Relaxed structures: Co6GeSi5

A uniaxial stress strained Co6GeSi5 along [001]. Positive strain is tensile. Indices refer to the conventional cell of the ordered crystal (Pmm2). The atoms and the rest of the lattice relaxed, so that the only stress is the imposed one.

Co6GeSi5 (Pmm2), -0.75% uniaxial strain along [001], spin-polarized, relaxed in PBEsol (VASP):
{"group": "Pmm2", "cell": {"a": 2.738, "b": 3.415, "c": 14.229}, "sites": [["Co", "1a", 0, 0, 0.1156], ["Co", "1a", 0, 0, 0.4462], ["Co", "1a", 0, 0, 0.776], ["Co", "1d", 0.5, 0.5, 0.2256], ["Co", "1d", 0.5, 0.5, 0.5546], ["Co", "1d", 0.5, 0.5, 0.8847], ["Ge", "1d", 0.5, 0.5, 0.0541], ["Si", "1a", 0, 0, 0.2822], ["Si", "1a", 0, 0, 0.6124], ["Si", "1a", 0, 0, 0.9413], ["Si", "1d", 0.5, 0.5, 0.3885], ["Si", "1d", 0.5, 0.5, 0.7187]]}

Co6GeSi5 (Pmm2), -1.5% uniaxial strain along [001], spin-polarized, relaxed in PBEsol (VASP):
{"group": "Pmm2", "cell": {"a": 2.743, "b": 3.424, "c": 14.121}, "sites": [["Co", "1a", 0, 0, 0.1155], ["Co", "1a", 0, 0, 0.4464], ["Co", "1a", 0, 0, 0.7763], ["Co", "1d", 0.5, 0.5, 0.2252], ["Co", "1d", 0.5, 0.5, 0.5544], ["Co", "1d", 0.5, 0.5, 0.8846], ["Ge", "1d", 0.5, 0.5, 0.0541], ["Si", "1a", 0, 0, 0.2822], ["Si", "1a", 0, 0, 0.6125], ["Si", "1a", 0, 0, 0.9417], ["Si", "1d", 0.5, 0.5, 0.3884], ["Si", "1d", 0.5, 0.5, 0.7187]]}

Co6GeSi5 (Pmm2), -2.25% uniaxial strain along [001], spin-polarized, relaxed in PBEsol (VASP):
{"group": "Pmm2", "cell": {"a": 2.748, "b": 3.433, "c": 14.014}, "sites": [["Co", "1a", 0, 0, 0.1154], ["Co", "1a", 0, 0, 0.4466], ["Co", "1a", 0, 0, 0.7767], ["Co", "1d", 0.5, 0.5, 0.2248], ["Co", "1d", 0.5, 0.5, 0.5542], ["Co", "1d", 0.5, 0.5, 0.8845], ["Ge", "1d", 0.5, 0.5, 0.054], ["Si", "1a", 0, 0, 0.2821], ["Si", "1a", 0, 0, 0.6127], ["Si", "1a", 0, 0, 0.9421], ["Si", "1d", 0.5, 0.5, 0.3882], ["Si", "1d", 0.5, 0.5, 0.7187]]}

Co6GeSi5 (Pmm2), -2.25% uniaxial strain along [001], other dimensions held, spin-polarized, relaxed in PBEsol (VASP):
{"group": "Pmm2", "cell": {"a": 2.735, "b": 3.406, "c": 14.014}, "sites": [["Co", "1a", 0, 0, 0.1156], ["Co", "1a", 0, 0, 0.4466], ["Co", "1a", 0, 0, 0.7767], ["Co", "1d", 0.5, 0.5, 0.2248], ["Co", "1d", 0.5, 0.5, 0.5541], ["Co", "1d", 0.5, 0.5, 0.8845], ["Ge", "1d", 0.5, 0.5, 0.0538], ["Si", "1a", 0, 0, 0.2823], ["Si", "1a", 0, 0, 0.6128], ["Si", "1a", 0, 0, 0.9421], ["Si", "1d", 0.5, 0.5, 0.3881], ["Si", "1d", 0.5, 0.5, 0.7186]]}
